Relaxed structures: Ca4AgSnN2

A uniaxial stress strained Ca4AgSnN2 along [001]. Positive strain is tensile. Indices refer to the conventional cell of the ordered crystal (Amm2). The atoms and the rest of the lattice relaxed, so that the only stress is the imposed one.

Ca4AgSnN2 (Amm2), relaxed in PBEsol (VASP):
{"group": "Amm2", "cell": {"a": 4.912, "b": 3.497, "c": 19.245}, "sites": [["Ag", "2a", 0, 0, 0.1878], ["Ca", "2a", 0, 0, 0.0003], ["Ca", "2a", 0, 0, 0.8335], ["Ca", "2b", 0.5, 0, 0.4347], ["Ca", "2b", 0.5, 0, 0.6036], ["N", "2a", 0, 0, 0.4165], ["N", "2b", 0.5, 0, 0.0217], ["Sn", "2b", 0.5, 0, 0.2517]]}

Ca4AgSnN2 (Amm2), -1.2% uniaxial strain along [001], relaxed in r2SCAN (VASP):
{"group": "Amm2", "cell": {"a": 4.977, "b": 3.554, "c": 19.181}, "sites": [["Ag", "2a", 0, 0, 0.1888], ["Ca", "2a", 0, 0, 0.8328], ["Ca", "2a", 0, 0, 0.9998], ["Ca", "2b", 0.5, 0, 0.4347], ["Ca", "2b", 0.5, 0, 0.604], ["N", "2a", 0, 0, 0.4166], ["N", "2b", 0.5, 0, 0.0219], ["Sn", "2b", 0.5, 0, 0.2511]]}

Ca4AgSnN2 (Amm2), -1.2% uniaxial strain along [001], relaxed in PBEsol (VASP):
{"group": "Amm2", "cell": {"a": 4.927, "b": 3.505, "c": 19.014}, "sites": [["Ag", "2a", 0, 0, 0.1876], ["Ca", "2a", 0, 0, 0.0008], ["Ca", "2a", 0, 0, 0.8329], ["Ca", "2b", 0.5, 0, 0.4342], ["Ca", "2b", 0.5, 0, 0.604], ["N", "2a", 0, 0, 0.4165], ["N", "2b", 0.5, 0, 0.0217], ["Sn", "2b", 0.5, 0, 0.2519]]}

Ca4AgSnN2 (Amm2), +1.2% uniaxial strain along [001], relaxed in r2SCAN (VASP):
{"group": "Amm2", "cell": {"a": 4.947, "b": 3.54, "c": 19.647}, "sites": [["Ag", "2a", 0, 0, 0.189], ["Ca", "2a", 0, 0, 0.8339], ["Ca", "2a", 0, 0, 0.9988], ["Ca", "2b", 0.5, 0, 0.4358], ["Ca", "2b", 0.5, 0, 0.6032], ["N", "2a", 0, 0, 0.4166], ["N", "2b", 0.5, 0, 0.0219], ["Sn", "2b", 0.5, 0, 0.2505]]}

Ca4AgSnN2 (Amm2), +1.2% uniaxial strain along [001], relaxed in PBEsol (VASP):
{"group": "Amm2", "cell": {"a": 4.897, "b": 3.49, "c": 19.476}, "sites": [["Ag", "2a", 0, 0, 0.8121], ["Ca", "2a", 0, 0, 0.0002], ["Ca", "2a", 0, 0, 0.1659], ["Ca", "2b", 0.5, 0, 0.397], ["Ca", "2b", 0.5, 0, 0.5647], ["N", "2a", 0, 0, 0.5834], ["N", "2b", 0.5, 0, 0.9783], ["Sn", "2b", 0.5, 0, 0.7487]]}

Ca4AgSnN2 (Amm2), +2.4% uniaxial strain along [001], relaxed in r2SCAN (VASP):
{"group": "Amm2", "cell": {"a": 4.931, "b": 3.532, "c": 19.88}, "sites": [["Ag", "2a", 0, 0, 0.189], ["Ca", "2a", 0, 0, 0.8346], ["Ca", "2a", 0, 0, 0.9983], ["Ca", "2b", 0.5, 0, 0.4364], ["Ca", "2b", 0.5, 0, 0.6027], ["N", "2a", 0, 0, 0.4167], ["N", "2b", 0.5, 0, 0.0219], ["Sn", "2b", 0.5, 0, 0.2501]]}

Ca4AgSnN2 (Amm2), +2.4% uniaxial strain along [001], relaxed in PBEsol (VASP):
{"group": "Amm2", "cell": {"a": 4.883, "b": 3.482, "c": 19.707}, "sites": [["Ag", "2a", 0, 0, 0.1879], ["Ca", "2a", 0, 0, 0.8348], ["Ca", "2a", 0, 0, 0.9994], ["Ca", "2b", 0.5, 0, 0.4359], ["Ca", "2b", 0.5, 0, 0.6025], ["N", "2a", 0, 0, 0.4166], ["N", "2b", 0.5, 0, 0.0216], ["Sn", "2b", 0.5, 0, 0.2509]]}

Ca4AgSnN2 (Amm2), +2.4% uniaxial strain along [001], other dimensions held, relaxed in r2SCAN (VASP):
{"group": "Amm2", "cell": {"a": 4.963, "b": 3.547, "c": 19.88}, "sites": [["Ag", "2a", 0, 0, 0.1898], ["Ca", "2a", 0, 0, 0.8346], ["Ca", "2a", 0, 0, 0.9981], ["Ca", "2b", 0.5, 0, 0.4365], ["Ca", "2b", 0.5, 0, 0.6025], ["N", "2a", 0, 0, 0.4168], ["N", "2b", 0.5, 0, 0.0216], ["Sn", "2b", 0.5, 0, 0.2499]]}

Ca4AgSnN2 (Amm2), +2.4% uniaxial strain along [001], other dimensions held, relaxed in PBEsol (VASP):
{"group": "Amm2", "cell": {"a": 4.912, "b": 3.497, "c": 19.707}, "sites": [["Ag", "2a", 0, 0, 0.1886], ["Ca", "2a", 0, 0, 0.8349], ["Ca", "2a", 0, 0, 0.9992], ["Ca", "2b", 0.5, 0, 0.4359], ["Ca", "2b", 0.5, 0, 0.6023], ["N", "2a", 0, 0, 0.4167], ["N", "2b", 0.5, 0, 0.0214], ["Sn", "2b", 0.5, 0, 0.2507]]}
